Relaxed structures: BiInNi2O6

In BiInNi2O6, every Bi atom was replaced by Y, Sb or La. Each began in the structure of BiInNi2O6, and the atoms and the lattice relaxed within its symmetry.

SbInNi2O6 (R3), spin-polarized, not the ground state, relaxed in PBEsol (VASP):
{"group": "R3", "cell": {"a": 5.225, "c": 13.948}, "sites": [["In", "3a", 0, 0, 0.2058], ["Ni", "3a", 0, 0, 0.4925], ["Ni", "3a", 0, 0, 0.9975], ["O", "9b", 0.0187, 0.7176, 0.5999], ["O", "9b", 0.0235, 0.3528, 0.7613], ["Sb", "3a", 0, 0, 0.697]]}

YInNi2O6 (R3), held on the lattice of BiInNi2O6, spin-polarized, relaxed in PBEsol (VASP):
{"group": "R3", "cell": {"a": 5.319, "c": 13.156}, "sites": [["In", "3a", 0, 0, 0.7824], ["Ni", "3a", 0, 0, 0.003], ["Ni", "3a", 0, 0, 0.503], ["O", "9b", 0.0678, 0.72, 0.0775], ["O", "9b", 0.0836, 0.348, 0.5764], ["Y", "3a", 0, 0, 0.2736]]}
